Relaxed structures: TiVGe4

In TiVGe4, a fraction x of the Ti atoms was replaced by W. Every composition used one cell of 12 atoms with 2 of these sites, and the atoms and the lattice relaxed.

TiWV2Ge8 (C222), relaxed in r2SCAN (GPAW):
{"group": "C222", "cell": {"a": 8.587, "b": 8.646, "c": 4.869}, "sites": [["Ge", "4e", 0.1645, 0, 0], ["Ge", "4f", 0.1655, 0.5, 0.5], ["Ge", "8l", 0.0881, 0.2498, 0.7485], ["Ti", "2d", 0, 0, 0.5], ["V", "4k", 0.25, 0.25, 0.2602], ["W", "2b", 0, 0.5, 0]]}

WVGe4 (F222), spin-polarized, relaxed in PBE (VASP):
{"group": "F222", "cell": {"a": 4.836, "b": 8.725, "c": 8.74}, "sites": [["Ge", "8f", 0, 0.1577, 0], ["Ge", "8i", 0.25, 0.0857, 0.25], ["V", "4b", 0, 0, 0.5], ["W", "4d", 0.25, 0.25, 0.75]]}

WVGe4 (F222), spin-polarized, relaxed in r2SCAN (GPAW) (doubtful):
{"group": "F222", "cell": {"a": 4.775, "b": 8.62, "c": 8.845}, "sites": [["Ge", "8g", 0, 0, 0.1534], ["Ge", "8h", 0.25, 0.25, 0.5897], ["V", "4b", 0, 0, 0.5], ["W", "4c", 0.25, 0.25, 0.25]]}
